Relaxed structures: WMoSe4

In a sheet of WMoSe4, one W atom in 6 was replaced by Sb or Ta. All runs used one cell of 36 atoms, in which the atoms and the in-plane lattice relaxed.

Sb substituting for W in a sheet of WMoSe4, 1 in 6, relaxed in PBE:
36
Lattice="-5.8678 10.174 0 -5.8678 -10.174 0 0 0 16.3328" pbc="T T F"
Se -4.983 -8.484 6.491
Se -7.781 -6.705 6.49
Se -4.843 -5.175 6.49
Se -7.796 -3.353 6.533
Se -4.786 -1.901 6.512
Se -8.035 0 6.519
Se -2.007 0 6.529
Se -4.786 1.901 6.512
Se -7.796 3.353 6.533
Se -4.843 5.175 6.49
Se -7.781 6.705 6.49
Se -4.983 8.484 6.491
W -5.874 -6.788 8.166
Mo -8.77 -5.039 8.166
W -5.82 -3.536 8.166
Mo -2.842 -1.808 8.166
Mo -8.939 -1.713 8.166
Sb -5.848 0 8.166
W -0.063 0 8.166
Mo -8.939 1.713 8.166
Mo -2.842 1.808 8.166
W -5.82 3.536 8.166
Mo -8.77 5.039 8.166
W -5.874 6.788 8.166
Se -4.983 -8.484 9.842
Se -7.781 -6.705 9.842
Se -4.843 -5.175 9.843
Se -7.796 -3.353 9.8
Se -4.786 -1.901 9.821
Se -8.035 0 9.813
Se -2.007 0 9.804
Se -4.786 1.901 9.821
Se -7.796 3.353 9.8
Se -4.843 5.175 9.843
Se -7.781 6.705 9.842
Se -4.983 8.484 9.842

Ta substituting for W in a sheet of WMoSe4, 1 in 6, relaxed in PBE:
36
Lattice="-5.7668 9.989 0 -5.7668 -9.989 0 0 0 16.3328" pbc="T T F"
Se -4.815 -8.324 6.493
Se -7.684 -6.65 6.49
Se -4.8 -5.004 6.494
Se -7.686 -3.325 6.495
Se -4.788 -1.695 6.48
Se -7.723 0 6.474
Se -1.929 0 6.497
Se -4.788 1.695 6.48
Se -7.686 3.325 6.495
Se -4.8 5.004 6.494
Se -7.684 6.65 6.49
Se -4.815 8.324 6.493
W -5.774 -6.66 8.166
Mo -8.64 -4.989 8.166
W -5.769 -3.348 8.166
Mo -8.662 -1.669 8.166
Mo -2.863 -1.681 8.166
Ta -5.776 0 8.166
W -0.013 0 8.166
Mo -8.662 1.669 8.166
Mo -2.863 1.681 8.166
W -5.769 3.348 8.166
Mo -8.64 4.989 8.166
W -5.774 6.66 8.166
Se -4.815 -8.324 9.839
Se -7.684 -6.65 9.843
Se -4.8 -5.004 9.839
Se -7.686 -3.325 9.837
Se -1.929 0 9.836
Se -7.686 3.325 9.837
Se -4.8 5.004 9.839
Se -7.684 6.65 9.843
Se -4.815 8.324 9.839
Se -4.788 -1.695 9.853
Se -7.723 0 9.858
Se -4.788 1.695 9.853
